Relaxed structures: Ti2In2N

In Ti2In2N, every Ti atom was replaced by V, Zr or Hf. Each began in the structure of Ti2In2N, and the atoms and the lattice relaxed within its symmetry.

Ti2In2N (R-3m), relaxed in AM05 (VASP):
{"group": "R-3m", "cell": {"a": 3.118, "c": 28.725}, "sites": [["In", "6c", 0, 0, 0.4512], ["N", "3a", 0, 0, 0], ["Ti", "6c", 0, 0, 0.2968]]}

Ti2In2N (R-3m), relaxed in TM (VASP):
{"group": "R-3m", "cell": {"a": 3.095, "c": 29.236}, "sites": [["In", "6c", 0, 0, 0.4517], ["N", "3a", 0, 0, 0], ["Ti", "6c", 0, 0, 0.2953]]}

Ti2In2N (R-3m), relaxed in r2SCAN+SOC (our DFT code):
{"group": "R-3m", "cell": {"a": 3.13, "c": 29.061}, "sites": [["In", "6c", 0, 0, 0.4514], ["N", "3a", 0, 0, 0], ["Ti", "6c", 0, 0, 0.2961]]}

Ti2In2N (R-3m), relaxed in HSE06 (our DFT code):
{"group": "R-3m", "cell": {"a": 3.136, "c": 28.741}, "sites": [["In", "6c", 0, 0, 0.4513], ["N", "3a", 0, 0, 0], ["Ti", "6c", 0, 0, 0.2968]]}

Ti2In2N (R-3m), relaxed in rev-vdW-DF2 (CP2K):
{"group": "R-3m", "cell": {"a": 3.157, "c": 28.935}, "sites": [["In", "6c", 0, 0, 0.4509], ["N", "3a", 0, 0, 0], ["Ti", "6c", 0, 0, 0.2969]]}

V2In2N (R-3m), relaxed in PBEsol (VASP) (doubtful: two programs disagree under PBEsol):
{"group": "R-3m", "cell": {"a": 3.03, "c": 28.078}, "sites": [["In", "6c", 0, 0, 0.4497], ["N", "3a", 0, 0, 0], ["V", "6c", 0, 0, 0.2977]]}

V2In2N (R-3m), relaxed in r2SCAN+SOC (our DFT code):
{"group": "R-3m", "cell": {"a": 3.158, "c": 27.29}, "sites": [["In", "6c", 0, 0, 0.4484], ["N", "3a", 0, 0, 0], ["V", "6c", 0, 0, 0.3019]]}

V2In2N (R-3m), relaxed in HSE06 (our DFT code):
{"group": "R-3m", "cell": {"a": 3.156, "c": 27.093}, "sites": [["In", "6c", 0, 0, 0.4482], ["N", "3a", 0, 0, 0], ["V", "6c", 0, 0, 0.3027]]}

Zr2In2N (R-3m), relaxed in PBEsol (our DFT code):
{"group": "R-3m", "cell": {"a": 3.265, "c": 30.561}, "sites": [["In", "6c", 0, 0, 0.4539], ["N", "3a", 0, 0, 0], ["Zr", "6c", 0, 0, 0.2928]]}

Zr2In2N (R-3m), relaxed in r2SCAN+SOC (our DFT code):
{"group": "R-3m", "cell": {"a": 3.299, "c": 30.714}, "sites": [["In", "6c", 0, 0, 0.4539], ["N", "3a", 0, 0, 0], ["Zr", "6c", 0, 0, 0.2927]]}

Zr2In2N (R-3m), relaxed in HSE06 (our DFT code):
{"group": "R-3m", "cell": {"a": 3.287, "c": 30.685}, "sites": [["In", "6c", 0, 0, 0.454], ["N", "3a", 0, 0, 0], ["Zr", "6c", 0, 0, 0.2929]]}

Hf2In2N (R-3m), relaxed in PBEsol (our DFT code):
{"group": "R-3m", "cell": {"a": 3.222, "c": 30.458}, "sites": [["Hf", "6c", 0, 0, 0.2927], ["In", "6c", 0, 0, 0.4537], ["N", "3a", 0, 0, 0]]}

Hf2In2N (R-3m), relaxed in AM05 (VASP):
{"group": "R-3m", "cell": {"a": 3.215, "c": 30.455}, "sites": [["Hf", "6c", 0, 0, 0.2929], ["In", "6c", 0, 0, 0.4536], ["N", "3a", 0, 0, 0]]}

Hf2In2N (R-3m), relaxed in TM (VASP):
{"group": "R-3m", "cell": {"a": 3.217, "c": 30.572}, "sites": [["Hf", "6c", 0, 0, 0.2926], ["In", "6c", 0, 0, 0.4538], ["N", "3a", 0, 0, 0]]}

Hf2In2N (R-3m), relaxed in r2SCAN+SOC (our DFT code):
{"group": "R-3m", "cell": {"a": 3.245, "c": 30.599}, "sites": [["Hf", "6c", 0, 0, 0.2926], ["In", "6c", 0, 0, 0.4536], ["N", "3a", 0, 0, 0]]}

Hf2In2N (R-3m), relaxed in HSE06 (our DFT code):
{"group": "R-3m", "cell": {"a": 3.249, "c": 30.625}, "sites": [["Hf", "6c", 0, 0, 0.2927], ["In", "6c", 0, 0, 0.4537], ["N", "3a", 0, 0, 0]]}

Hf2In2N (R-3m), relaxed in rev-vdW-DF2 (CP2K):
{"group": "R-3m", "cell": {"a": 3.245, "c": 30.713}, "sites": [["Hf", "6c", 0, 0, 0.2929], ["In", "6c", 0, 0, 0.4534], ["N", "3a", 0, 0, 0]]}

Hf2In2N (R-3m), held on the lattice of Ti2In2N, relaxed in r2SCAN (our DFT code):
{"group": "R-3m", "cell": {"a": 3.128, "c": 29.103}, "sites": [["Hf", "6c", 0, 0, 0.2911], ["In", "6c", 0, 0, 0.4546], ["N", "3a", 0, 0, 0]]}

Hf2In2N (R-3m), held on the lattice of Ti2In2N, relaxed in PBEsol (our DFT code):
{"group": "R-3m", "cell": {"a": 3.12, "c": 28.715}, "sites": [["Hf", "6c", 0, 0, 0.2912], ["In", "6c", 0, 0, 0.4545], ["N", "3a", 0, 0, 0]]}

Hf2In2N (R-3m), held on the lattice of Ti2In2N, relaxed in r2SCAN+SOC (our DFT code):
{"group": "R-3m", "cell": {"a": 3.129, "c": 29.07}, "sites": [["Hf", "6c", 0, 0, 0.2911], ["In", "6c", 0, 0, 0.4545], ["N", "3a", 0, 0, 0]]}

Hf2In2N (R-3m), held on the lattice of Ti2In2N, relaxed in HSE06 (our DFT code):
{"group": "R-3m", "cell": {"a": 3.135, "c": 28.743}, "sites": [["Hf", "6c", 0, 0, 0.2911], ["In", "6c", 0, 0, 0.4546], ["N", "3a", 0, 0, 0]]}
